Relaxed structures from a DFT study of interstitial Ti in BN (F-43m)

They can include metastable forms and reference structures, such as a clean host or a free molecule. Learned potentials proposed many of the starting structures, and made any amorphous part.

A periodic cell (B64N64Ti, charge +4), relaxed in HSE06:
129
Lattice="-7.2194 0 7.2194 0 7.2194 7.2194 -7.2194 7.2194 0" pbc="T T T"
B -1.805 1.802 0.047
B -3.611 3.626 0.032
B -1.812 0.045 1.819
B -3.599 1.817 1.84
B -5.274 3.627 1.828
B -1.795 3.62 1.826
B -7.23 5.596 1.752
N -2.704 2.718 2.727
N -4.487 4.533 2.726
N -6.316 6.338 2.716
N -8.121 8.135 2.723
B -3.63 0.031 3.642
B -3.583 3.619 3.637
B -1.8 5.42 3.622
B -5.341 5.481 3.628
B -3.609 7.229 3.62
B -7.209 7.256 3.615
B -9.019 9.039 3.626
B -5.386 1.787 3.693
B -9.144 5.545 3.662
Ti -7.529 3.931 4.036
N -4.506 2.721 4.536
N -2.705 4.523 4.529
N -8.1 6.303 4.509
N -4.484 6.359 4.529
N -9.923 8.128 4.529
N -6.317 8.131 4.523
N -8.122 9.936 4.522
N -6.09 4.669 4.681
B -1.811 3.615 5.409
B -10.837 5.441 5.443
B -3.596 5.431 5.438
B -12.623 7.224 5.437
B -9.041 7.238 5.443
B -1.81 7.216 5.438
B -5.402 7.252 5.435
B -10.823 9.024 5.437
B -7.224 9.03 5.406
B -3.632 9.022 5.435
B -7.22 1.739 5.497
B -5.338 3.62 5.498
B -7.161 5.513 5.53
N -6.314 2.716 6.334
N -8.099 4.5 6.314
N -9.921 6.322 6.326
N -2.712 6.332 6.335
N -11.727 8.128 6.331
N -8.122 8.13 6.33
N -4.521 8.141 6.344
N -9.922 9.933 6.333
N -6.314 9.934 6.312
N -8.129 11.749 6.311
N -4.481 4.526 6.366
N -6.301 6.368 6.375
B -7.223 10.843 7.077
B -7.215 0.026 7.232
B -3.625 3.616 7.232
B -9.029 5.429 7.242
B -1.821 5.441 7.215
B -12.584 5.474 7.182
B -10.83 7.23 7.229
B -3.615 7.234 7.246
B -12.627 9.028 7.242
B -9.073 8.985 7.182
B -5.416 9.036 7.238
B -7.203 3.604 7.256
B -5.402 5.425 7.267
B -7.225 7.231 7.252
N -8.119 2.715 8.14
N -9.918 4.522 8.131
N -6.315 4.52 8.14
N -11.729 6.324 8.129
N -8.121 6.319 8.131
N -13.532 8.134 8.134
N -9.923 8.13 8.129
N -6.321 8.127 8.145
N -11.734 9.933 8.134
N -4.507 9.941 8.145
N -8.105 9.962 8.146
N -6.341 11.725 8.146
N -9.972 11.754 8.102
N -8.133 13.592 8.103
N -4.517 6.338 8.152
N -2.719 8.137 8.152
B -10.802 5.435 9.032
B -7.219 5.415 9.046
B -3.645 5.433 9.039
B -9.034 7.204 9.032
B -12.621 7.251 9.026
B -7.226 8.894 9.047
B -14.433 9.04 9.042
B -10.85 9.022 9.026
B -12.64 10.833 9.042
B -9.195 10.85 8.971
B -7.211 10.832 9.026
B -5.417 7.219 9.06
N -8.196 11.816 9.683
N -8.12 4.521 9.941
N -9.924 6.326 9.935
N -6.318 6.323 9.947
N -11.73 8.132 9.933
N -8.132 8.107 9.946
N -13.536 9.936 9.94
N -9.938 9.936 9.935
N -6.36 9.982 9.903
N -11.734 11.741 9.942
N -9.95 13.57 9.936
N -4.531 8.151 9.957
B -7.218 3.62 10.838
B -12.636 9.037 10.835
B -9.08 8.961 10.848
B -10.855 10.829 10.834
B -12.638 12.639 10.845
B -7.218 7.203 10.856
N -8.122 6.325 11.748
N -9.958 8.104 11.748
N -11.73 9.937 11.743
N -13.535 11.742 11.742
N -9.902 11.721 11.729
N -11.727 13.544 11.748
N -6.321 8.127 11.755
N -8.268 9.71 11.9
B -7.214 5.431 12.629
B -12.629 10.844 12.625
B -9.112 10.781 12.749
N -11.729 11.742 13.549
N -8.125 8.102 13.585
N -9.967 9.921 13.594
N -13.532 13.543 13.552

A periodic cell (B64N64Ti, charge +3, net moment 1 μB), relaxed in HSE06:
129
Lattice="-7.2194 0 7.2194 0 7.2194 7.2194 -7.2194 7.2194 0" pbc="T T T"
B -1.807 1.801 0.043
B -3.607 3.623 0.026
B -7.266 5.638 1.744
B -1.82 0.048 1.818
B -3.597 1.808 1.84
B -5.227 3.587 1.819
B -1.795 3.619 1.825
N -2.702 2.716 2.727
N -4.479 4.523 2.724
N -6.325 6.352 2.711
N -8.123 8.137 2.722
B -3.632 0.026 3.636
B -3.581 3.615 3.642
B -1.8 5.42 3.623
B -9.122 5.52 3.626
B -5.348 5.475 3.634
B -7.212 7.26 3.62
B -9.021 9.037 3.629
B -7.22 10.837 3.622
B -5.408 1.803 3.678
Ti -7.548 3.972 4.073
N -4.51 2.724 4.533
N -2.704 4.522 4.529
N -8.099 6.305 4.507
N -4.482 6.361 4.52
N -9.927 8.124 4.524
N -6.316 8.134 4.524
N -8.123 9.934 4.524
N -6.075 4.689 4.697
B -1.813 3.611 5.419
B -10.833 5.433 5.436
B -3.599 5.43 5.435
B 0 5.42 5.42
B -12.628 7.222 5.432
B -9.039 7.233 5.438
B -1.814 7.216 5.434
B -5.401 7.251 5.432
B -10.828 9.025 5.432
B -7.227 9.028 5.415
B -3.634 9.019 5.432
B -5.341 3.629 5.494
B -7.149 5.519 5.537
N -6.318 2.717 6.329
N -8.099 4.499 6.319
N -9.923 6.316 6.322
N -2.716 6.33 6.33
N -11.732 8.124 6.327
N -8.127 8.118 6.318
N -4.521 8.136 6.34
N -9.936 9.927 6.32
N -6.322 9.933 6.324
N -8.131 11.741 6.323
N -4.479 4.526 6.368
N -6.297 6.374 6.38
B -7.218 0.031 7.223
B -3.622 3.613 7.227
B -9.025 5.426 7.237
B -1.83 5.43 7.208
B -12.59 5.467 7.201
B -10.829 7.229 7.227
B -7.227 7.238 7.249
B -3.617 7.231 7.242
B -12.629 9.03 7.235
B -9.057 9.001 7.198
B -5.426 9.027 7.231
B -7.267 10.797 7.155
B -7.204 3.605 7.252
B -5.4 5.426 7.266
N -8.121 2.714 8.138
N -9.918 4.521 8.13
N -6.314 4.519 8.139
N -11.73 6.323 8.133
N -8.122 6.318 8.129
N -4.517 6.337 8.15
N -13.534 8.136 8.131
N -9.935 8.118 8.124
N -6.328 8.13 8.137
N -2.72 8.135 8.149
N -11.735 9.93 8.131
N -8.157 9.908 8.093
N -4.492 9.926 8.13
N -9.969 11.744 8.097
N -8.147 13.607 8.087
N -6.344 11.72 8.156
B -9.141 10.81 8.93
B -10.8 5.434 9.032
B -7.22 5.417 9.043
B -3.638 5.423 9.031
B -9.035 7.21 9.029
B -12.622 7.255 9.025
B -14.434 9.041 9.04
B -10.843 9.02 9.024
B -7.264 8.958 9
B -12.637 10.832 9.04
B -5.425 7.226 9.053
B -6.967 11.111 9.354
N -8.227 11.825 9.663
N -8.121 4.519 9.941
N -9.924 6.323 9.935
N -6.32 6.323 9.943
N -11.733 8.132 9.932
N -8.134 8.112 9.936
N -13.537 9.936 9.939
N -9.933 9.93 9.927
N -6.34 9.925 9.882
N -11.733 11.737 9.939
N -9.95 13.568 9.931
N -4.531 8.149 9.954
B -10.828 7.23 10.838
B -7.223 7.212 10.845
B -12.636 9.038 10.836
B -9.075 8.961 10.846
B -10.844 10.823 10.825
B -12.639 12.637 10.843
N -8.124 6.324 11.748
N -9.962 8.1 11.745
N -11.732 9.936 11.743
N -13.538 11.739 11.744
N -9.899 11.714 11.724
N -11.728 13.539 11.745
N -6.325 8.124 11.752
N -8.284 9.698 11.906
B -12.639 10.839 12.635
B -7.232 8.962 12.701
B -9.107 10.751 12.74
N -8.127 8.101 13.582
N -9.973 9.916 13.596
N -11.733 11.739 13.553
N -13.535 13.538 13.556

A periodic cell (B64N64Ti, charge +2), relaxed in HSE06:
129
Lattice="-7.2194 0 7.2194 0 7.2194 7.2194 -7.2194 7.2194 0" pbc="T T T"
B -1.754 0.042 1.732
B -3.581 1.869 1.732
B -5.419 3.62 1.8
B -7.222 5.423 1.8
N -2.698 2.733 2.68
N -4.517 4.519 2.695
N -6.323 6.325 2.695
N -8.109 8.144 2.68
B -3.232 0.392 3.367
B -5.419 1.842 3.614
B -1.756 1.867 3.591
B -3.613 3.628 3.594
B -0.061 3.561 3.592
B -9.001 5.423 3.613
B -5.419 5.423 3.596
B -7.214 7.229 3.594
N -4.511 2.718 4.498
N -6.322 4.519 4.495
N -2.712 4.518 4.499
N -8.124 6.33 4.498
N -4.518 6.324 4.497
N -6.324 8.129 4.499
N -9.857 8.204 4.524
N -8.128 9.934 4.506
B -3.618 1.837 5.423
B -5.425 3.618 5.397
B -1.816 3.623 5.41
B -7.224 5.417 5.397
B -3.616 5.423 5.394
B -0.031 5.424 5.423
B -9.005 7.224 5.423
B -5.419 7.225 5.394
B -7.22 9.025 5.41
B -5.418 10.81 5.423
B -10.802 5.388 5.562
B -12.673 7.26 5.562
N -6.323 2.711 6.292
N -8.131 4.519 6.293
N -4.519 4.516 6.295
N -6.326 6.323 6.295
N -2.711 6.325 6.296
N -8.121 8.131 6.312
N -4.517 8.132 6.296
N -9.931 9.94 6.312
N -6.325 9.927 6.312
N -8.134 11.736 6.312
N -9.887 6.33 6.356
N -11.731 8.174 6.357
B -5.421 1.824 7.219
B -7.237 3.604 7.178
B -3.622 3.607 7.194
B -9.019 5.421 7.219
B -5.437 5.404 7.17
B -1.802 5.428 7.195
B -10.823 7.238 7.24
B -7.234 7.22 7.195
B -3.599 7.243 7.17
B -0.018 7.227 7.219
B -9.029 9.032 7.22
B -5.414 9.041 7.195
B -7.227 10.834 7.22
B -3.615 10.824 7.218
B -5.432 12.629 7.239
N -8.128 2.714 8.09
N -9.932 4.518 8.106
N -6.338 4.504 8.075
N -11.738 6.324 8.115
N -8.132 6.321 8.102
N -4.518 6.324 8.075
N -13.543 8.129 8.106
N -9.925 8.136 8.126
N -6.332 8.137 8.094
N -2.698 8.144 8.075
N -11.74 9.93 8.102
N -8.128 9.933 8.12
N -4.515 9.938 8.102
N -9.924 11.729 8.094
N -6.33 11.731 8.126
N -8.124 13.546 8.102
B -3.585 5.391 8.893
B -5.451 7.256 8.893
B -7.222 1.808 8.991
B -9.033 3.62 8.991
B -5.456 3.559 8.951
B -10.835 5.421 9.013
B -7.282 5.386 8.951
B -12.64 7.227 9.013
B -9.034 7.225 9.02
B -10.837 9.027 9.02
B -7.231 9.038 9.025
B -9.024 10.829 9.025
N -8.146 4.504 9.9
N -9.932 6.322 9.914
N -6.399 6.281 9.862
N -11.738 8.128 9.914
N -8.125 8.126 9.919
N -4.476 8.207 9.863
N -13.558 9.915 9.9
N -9.935 9.936 9.919
N -6.32 9.931 9.92
N -11.78 11.66 9.863
N -8.131 11.741 9.92
N -9.856 13.585 9.861
B -5.804 5.036 10.587
Ti -4.519 6.325 10.587
B -9.041 5.419 10.814
B -10.836 7.225 10.816
B -7.254 7.225 10.832
B -12.643 9.019 10.813
B -9.031 9.03 10.823
B -10.836 10.806 10.833
B -7.224 10.837 10.823
N -8.13 6.318 11.717
N -9.933 8.129 11.715
N -6.298 8.104 11.715
N -11.744 9.93 11.717
N -8.128 9.934 11.715
N -13.618 11.663 11.744
N -9.957 11.763 11.715
N -11.737 13.543 12.226
B -9.031 7.23 12.616
B -10.831 9.03 12.616
B -7.225 9.031 12.621
B -9.031 10.836 12.621
N -8.125 8.128 13.511
N -9.933 9.936 13.512
N -11.744 11.693 13.576
N -13.588 13.537 13.576
B -9.018 9.043 14.397

A periodic cell (B64N64Ti, charge +1, net moment 1 μB), relaxed in HSE06:
129
Lattice="-7.2194 0 7.2194 0 7.2194 7.2194 -7.2194 7.2194 0" pbc="T T T"
B -3.555 3.615 0.07
B -0.029 1.777 1.776
B -5.41 3.621 1.802
B -1.795 3.6 1.823
B -5.423 7.205 1.797
N -2.711 2.702 2.706
N -4.508 4.518 2.706
N -6.324 6.306 2.699
N -8.139 8.104 2.696
B -5.492 8.923 3.532
B -5.422 1.822 3.603
B -1.826 1.788 3.6
B -7.222 3.622 3.614
B -3.612 3.609 3.608
B -0.062 3.581 3.558
B -5.418 5.413 3.607
B -1.809 5.418 3.612
B -7.228 7.206 3.601
B -3.618 7.214 3.606
B -8.991 5.453 3.665
N -4.515 2.711 4.508
N -6.316 4.518 4.515
N -2.71 4.514 4.508
N -4.515 6.317 4.508
N -8.09 6.354 4.526
N -9.935 8.117 4.514
N -6.348 8.087 4.492
N -8.147 9.91 4.496
B -5.686 10.541 5.232
B -3.614 1.805 5.41
B -5.416 3.609 5.413
B -1.816 3.608 5.408
B -7.197 5.426 5.431
B -3.613 5.415 5.412
B -0.024 5.416 5.42
B -5.419 7.214 5.407
B -1.81 7.221 5.416
B -8.979 7.273 5.425
B -7.256 8.994 5.401
B -3.61 8.996 5.415
B -8.956 3.615 5.469
B -10.377 5.394 5.868
N -6.317 2.702 6.312
N -4.515 4.514 6.313
N -6.307 6.329 6.323
N -2.712 6.318 6.311
N -11.728 8.117 6.308
N -8.109 8.149 6.322
N -4.516 8.126 6.307
N -9.93 9.931 6.312
N -6.361 9.887 6.321
N -8.128 11.731 6.31
N -8.061 4.515 6.375
N -9.794 6.479 6.448
B -5.425 1.788 7.2
B -7.203 3.6 7.231
B -3.616 3.608 7.208
B -5.412 5.418 7.215
B -1.81 5.415 7.215
B -7.201 7.243 7.222
B -3.61 7.221 7.215
B -5.405 9.034 7.216
B -1.808 9.012 7.217
B -9.02 9.051 7.223
B -7.221 10.847 7.219
B -7.221 14.424 7.209
B -8.93 5.424 7.315
B -12.577 5.453 7.253
B -10.819 7.273 7.265
N -8.129 2.695 8.114
N -6.327 4.512 8.111
N -4.515 6.326 8.115
N -13.546 8.104 8.103
N -9.919 8.15 8.134
N -6.311 8.149 8.112
N -2.714 8.116 8.116
N -11.746 9.91 8.096
N -4.507 9.94 8.117
N -8.119 9.951 8.123
N -9.932 11.731 8.114
N -6.299 11.738 8.107
N -8.128 13.527 8.114
N -9.866 4.515 8.183
N -8.092 6.346 8.15
N -11.717 6.355 8.154
B -5.466 3.58 8.964
B -10.814 5.426 9.047
B -7.236 5.419 9.008
B -3.605 5.415 9.001
B -9.022 7.242 9.043
B -5.412 7.26 8.995
B -10.843 8.993 8.988
B -3.612 9.031 9.017
B -7.217 9.052 9.026
B -9.024 10.847 9.022
B -7.223 12.632 9.021
B -9.036 14.425 9.023
N -11.792 11.709 9.823
N -8.132 4.512 9.915
N -9.919 6.33 9.936
N -6.378 6.372 9.863
N -11.75 8.087 9.894
N -8.13 8.149 9.931
N -4.519 8.148 9.902
N -13.579 9.895 9.883
N -9.921 9.889 9.883
N -6.319 9.945 9.923
N -8.134 11.738 9.942
N -9.943 13.521 9.94
B -11.009 10.54 10.56
B -5.568 5.525 10.68
B -3.632 7.235 10.81
B -7.25 7.26 10.833
B -9.027 9.033 10.841
N -11.839 9.768 11.618
N -11.832 13.64 11.632
N -8.128 6.327 11.727
N -9.935 8.126 11.726
N -6.341 8.148 11.724
N -8.125 9.94 11.736
N -13.643 11.71 11.665
Ti -11.605 11.736 11.867
N -9.714 11.899 11.967
B -5.434 7.234 12.611
B -7.227 9.031 12.632
N -8.126 8.116 13.529
N -9.928 9.931 13.533
N -13.521 13.52 13.519
N -11.487 11.904 13.754

A periodic cell (B64N64Ti), relaxed in HSE06:
129
Lattice="-7.2194 0 7.2194 0 7.2194 7.2194 -7.2194 7.2194 0" pbc="T T T"
B -3.603 3.601 0.001
B -5.685 6.934 1.599
B -3.6 1.799 1.807
B -3.607 5.398 1.8
B -7.22 9.012 1.8
N -2.699 2.7 2.706
N -4.504 4.511 2.704
N -6.344 6.276 2.717
N -8.108 8.114 2.704
B -7.179 3.626 3.633
B -3.602 3.604 3.612
B -8.994 5.44 3.633
B -5.39 5.42 3.617
B -7.199 7.229 3.618
B -9.015 9.017 3.612
N -4.504 2.699 4.516
N -6.285 4.522 4.528
N -2.708 4.501 4.507
N -8.097 6.334 4.529
N -4.496 6.331 4.509
N -9.92 8.115 4.517
N -6.287 8.123 4.509
N -8.117 9.911 4.507
B -8.993 3.626 5.448
B -5.391 3.61 5.427
B -7.192 5.427 5.435
B -3.604 5.409 5.417
B -0.029 5.371 5.378
B -9.009 7.229 5.428
B -5.395 7.223 5.417
B -1.807 7.209 5.411
B -10.827 9.011 5.406
B -7.209 9.015 5.417
B -9.03 10.807 5.418
B -5.41 10.812 5.41
N -11.82 8.019 6.167
N -6.343 2.71 6.281
N -8.096 4.523 6.34
N -4.496 4.504 6.336
N -9.909 6.276 6.282
N -6.296 6.323 6.328
N -2.706 6.308 6.314
N -8.115 8.123 6.337
N -4.494 8.124 6.322
N -9.931 9.907 6.34
N -6.311 9.913 6.314
N -8.132 11.706 6.306
B -5.682 1.594 6.944
B -11.024 6.939 6.946
B -7.199 3.61 7.237
B -9.008 5.42 7.237
B -5.395 5.41 7.231
B -0.084 7.146 7.153
B -7.209 7.224 7.231
B -3.599 7.213 7.221
B -5.405 9.019 7.221
B -1.798 9.015 7.22
B -7.216 10.812 7.217
B -5.473 12.534 7.154
B -9.026 12.622 7.217
B -8.988 9.056 7.276
B -10.782 10.85 7.276
N -11.821 6.161 8.022
N -13.677 8.017 8.021
N -8.108 2.698 8.12
N -9.92 4.511 8.12
N -6.288 4.504 8.129
N -8.115 6.331 8.129
N -4.494 6.316 8.13
N -6.303 8.124 8.13
N -2.696 8.117 8.123
N -4.502 9.923 8.123
N -8.074 9.965 8.142
N -6.334 11.693 8.109
N -9.873 11.764 8.142
N -8.145 13.504 8.108
Ti -11.647 8.191 8.199
N -9.742 8.316 8.322
N -11.523 10.096 8.32
B -9.015 3.604 9.025
B -7.209 5.41 9.023
B -5.405 7.213 9.027
B -7.193 9.035 9.043
B -5.407 10.82 9.024
B -10.803 12.644 9.043
B -7.234 12.605 9.022
B -9.018 14.431 9.023
B -8.989 7.269 9.064
B -12.569 10.849 9.063
B -8.945 10.893 9.061
B -10.554 9.282 9.292
N -8.117 4.501 9.917
N -9.931 6.335 9.913
N -6.311 6.308 9.92
N -4.502 8.117 9.928
N -13.503 9.906 9.913
N -6.293 9.933 9.94
N -9.905 13.545 9.94
N -8.074 8.135 9.972
N -11.703 11.765 9.972
N -8.078 11.761 9.953
N -11.522 8.316 10.102
N -9.755 10.084 10.092
B -9.031 5.409 10.815
B -7.216 7.209 10.82
B -5.407 9.015 10.828
B -14.428 10.807 10.815
B -12.629 12.622 10.82
B -10.823 14.431 10.828
B -10.783 7.269 10.857
B -12.569 9.055 10.857
B -8.945 9.054 10.902
B -10.785 10.893 10.902
N -8.132 6.299 11.712
N -6.333 8.102 11.699
N -13.539 11.706 11.712
N -11.736 13.505 11.699
N -9.873 8.135 11.771
N -8.077 9.948 11.767
N -11.703 9.966 11.771
N -9.89 11.761 11.767
B -5.472 7.146 12.542
B -7.233 9.015 12.612
B -10.823 12.605 12.613
B -10.803 9.035 12.653
N -8.145 8.102 13.51
N -11.736 11.693 13.511
N -13.584 13.473 13.479
N -9.905 9.934 13.551

A periodic cell (B64N64Ti, charge -1, net moment 1 μB), relaxed in HSE06:
129
Lattice="-7.2194 0 7.2194 0 7.2194 7.2194 -7.2194 7.2194 0" pbc="T T T"
B -3.551 3.612 0.074
B -0.02 1.78 1.784
B -5.409 3.616 1.797
B -1.791 3.604 1.826
B -5.414 7.206 1.797
N -2.711 2.7 2.708
N -4.508 4.516 2.707
N -6.322 6.305 2.7
N -8.138 8.102 2.7
B -1.826 1.787 3.606
B -7.228 3.617 3.616
B -3.611 3.607 3.606
B -0.05 3.592 3.565
B -5.418 5.413 3.607
B -7.227 7.207 3.61
B -3.617 7.221 3.604
B -5.469 8.951 3.556
B -9.004 5.432 3.694
N -4.516 2.711 4.507
N -6.316 4.516 4.515
N -2.711 4.514 4.507
N -4.515 6.318 4.508
N -8.089 6.354 4.529
N -9.937 8.12 4.511
N -6.346 8.089 4.496
N -8.153 9.907 4.497
B -5.69 10.594 5.235
B -3.615 1.799 5.409
B -5.419 3.608 5.413
B -1.814 3.604 5.407
B -7.202 5.423 5.437
B -3.613 5.417 5.412
B -0.018 5.404 5.409
B -5.421 7.221 5.408
B -8.997 7.262 5.433
B -7.249 9.002 5.408
B -3.621 9.02 5.406
B -8.952 3.613 5.472
B -10.393 5.33 5.85
N -6.316 2.7 6.312
N -4.516 4.515 6.312
N -6.307 6.33 6.323
N -2.713 6.319 6.31
N -11.73 8.119 6.305
N -8.117 8.145 6.322
N -4.517 8.128 6.309
N -9.932 9.93 6.311
N -6.369 9.885 6.324
N -8.132 11.73 6.312
N -8.045 4.511 6.384
N -9.807 6.466 6.437
B -5.418 1.787 7.199
B -7.199 3.604 7.234
B -3.618 3.605 7.211
B -12.55 5.428 7.238
B -5.417 5.419 7.219
B -1.809 5.41 7.216
B -7.21 7.241 7.222
B -3.613 7.225 7.215
B -10.812 7.261 7.248
B -9.023 9.043 7.222
B -5.411 9.041 7.212
B -1.807 9.011 7.217
B -7.217 10.837 7.216
B -7.211 14.415 7.205
B -8.954 5.433 7.291
N -8.124 2.691 8.119
N -6.329 4.512 8.107
N -8.096 6.345 8.146
N -4.518 6.329 8.111
N -13.542 8.102 8.104
N -9.921 8.145 8.128
N -6.318 8.149 8.11
N -2.711 8.111 8.12
N -11.745 9.909 8.09
N -8.122 9.947 8.121
N -4.506 9.928 8.125
N -9.931 11.73 8.111
N -6.298 11.731 8.108
N -8.126 13.522 8.116
N -9.858 4.511 8.198
N -11.714 6.354 8.153
B -5.46 3.593 8.975
B -10.808 5.423 9.042
B -7.238 5.422 9.007
B -3.615 5.406 9.007
B -9.023 7.241 9.035
B -5.421 7.259 8.994
B -10.835 9.002 8.996
B -7.222 9.049 9.023
B -3.617 9.03 9.015
B -9.029 10.838 9.028
B -7.221 12.624 9.022
B -9.038 14.416 9.032
N -11.796 11.707 9.794
N -8.135 4.512 9.913
N -9.92 6.33 9.936
N -6.388 6.37 9.855
N -11.747 8.09 9.897
N -8.134 8.149 9.926
N -4.522 8.158 9.89
N -13.575 9.899 9.886
N -9.921 9.887 9.875
N -6.321 9.945 9.921
N -8.134 11.732 9.944
N -9.947 13.516 9.945
B -11.007 10.597 10.563
B -5.53 5.567 10.704
B -9.026 5.419 10.827
B -3.647 7.24 10.812
B -7.25 7.258 10.824
B -9.033 9.041 10.834
B -5.426 9.04 10.818
N -11.827 9.775 11.636
N -11.874 13.703 11.582
N -8.131 6.328 11.725
N -9.933 8.128 11.725
N -6.352 8.158 11.721
N -8.117 9.928 11.736
N -13.67 11.702 11.666
Ti -11.613 11.777 11.854
N -9.667 11.875 12
B -9.029 7.224 12.63
B -5.429 7.237 12.594
B -7.229 9.029 12.627
N -8.121 8.11 13.531
N -9.917 9.917 13.544
N -13.515 13.514 13.512
N -11.46 11.871 13.795

A periodic cell (B64N64Ti, charge -2), relaxed in HSE06:
129
Lattice="-7.2194 0 7.2194 0 7.2194 7.2194 -7.2194 7.2194 0" pbc="T T T"
B -3.565 3.611 0.064
B -3.611 1.824 1.788
B -0.011 1.787 1.784
B -5.411 3.614 1.798
B -1.787 3.611 1.823
B -5.412 7.208 1.799
N -2.705 2.707 2.704
N -4.508 4.515 2.709
N -6.323 6.305 2.702
N -8.128 8.107 2.694
B -3.596 0.068 3.575
B -1.82 1.791 3.609
B -7.233 3.617 3.616
B -3.606 3.608 3.606
B -0.059 3.573 3.592
B -5.418 5.413 3.607
B -7.231 7.206 3.611
B -3.615 7.22 3.607
B -5.467 8.962 3.568
B -9.022 5.435 3.688
N -4.512 2.713 4.507
N -6.317 4.517 4.515
N -2.708 4.51 4.511
N -8.097 6.349 4.529
N -4.515 6.316 4.511
N -9.915 8.139 4.51
N -6.351 8.084 4.502
N -8.176 9.879 4.504
B -5.736 10.553 5.284
B -5.417 3.609 5.413
B -7.212 5.423 5.435
B -3.608 5.415 5.412
B -5.424 7.221 5.412
B -9.008 7.252 5.438
B -10.828 9.019 5.41
B -7.26 8.99 5.422
B -3.627 9.022 5.408
B -9.034 10.813 5.416
B -7.222 12.569 5.407
B -8.983 3.629 5.456
B -10.473 5.331 5.807
N -6.315 2.703 6.309
N -4.514 4.515 6.312
N -6.311 6.328 6.323
N -2.706 6.316 6.307
N -11.725 8.121 6.304
N -8.127 8.13 6.332
N -4.518 8.125 6.313
N -9.936 9.926 6.319
N -8.146 11.718 6.337
N -8.061 4.516 6.372
N -9.825 6.444 6.43
N -6.379 9.845 6.375
B -5.414 1.79 7.199
B -7.206 3.611 7.228
B -3.616 3.607 7.217
B -12.557 5.421 7.237
B -5.416 5.424 7.218
B -7.216 7.234 7.231
B -3.609 7.229 7.206
B -10.813 7.255 7.246
B -9.03 9.035 7.232
B -5.417 9.027 7.23
B -7.228 10.823 7.235
B -9.023 12.623 7.217
B -8.972 5.436 7.279
N -8.12 2.696 8.114
N -6.331 4.516 8.104
N -4.51 6.34 8.094
N -13.536 8.102 8.1
N -9.927 8.141 8.136
N -6.321 8.143 8.116
N -2.703 8.118 8.11
N -11.745 9.914 8.094
N -8.133 9.937 8.139
N -4.507 9.927 8.127
N -9.922 11.734 8.107
N -6.306 11.727 8.117
N -8.114 13.524 8.107
N -9.865 4.512 8.191
N -8.1 6.338 8.151
N -11.716 6.35 8.154
B -5.453 3.611 8.983
B -10.808 5.421 9.04
B -7.226 5.424 9.026
B -3.6 5.424 8.992
B -9.022 7.236 9.04
B -5.421 7.265 8.993
B -10.838 9.011 9.01
B -7.227 9.041 9.032
B -9.037 10.838 9.039
B -7.223 12.624 9.023
B -9.022 14.423 9.02
N -11.766 11.748 9.761
N -8.127 4.51 9.92
N -9.919 6.325 9.94
N -6.375 6.382 9.851
N -11.747 8.09 9.905
N -8.135 8.143 9.933
N -4.506 8.185 9.875
N -13.571 9.902 9.889
N -9.933 9.898 9.893
N -6.323 9.945 9.924
N -8.137 11.734 9.945
N -9.92 13.538 9.924
B -5.292 5.733 10.577
B -11.047 10.615 10.574
B -9.013 5.412 10.83
B -7.234 7.237 10.822
B -9.036 9.042 10.837
B -5.418 9.041 10.813
N -11.791 13.779 11.543
N -8.115 6.307 11.724
N -9.931 8.123 11.728
N -6.343 8.155 11.717
N -11.831 9.776 11.666
N -8.121 9.931 11.736
N -13.752 11.538 11.79
Ti -11.732 11.807 11.825
N -9.72 11.868 11.967
B -9.016 7.213 12.625
B -5.403 7.237 12.573
B -7.226 9.029 12.621
N -8.114 8.109 13.524
N -9.922 9.918 13.54
N -13.499 13.503 13.499
N -11.499 11.844 13.79
B -9.023 9.016 14.427
B -14.417 14.41 14.41
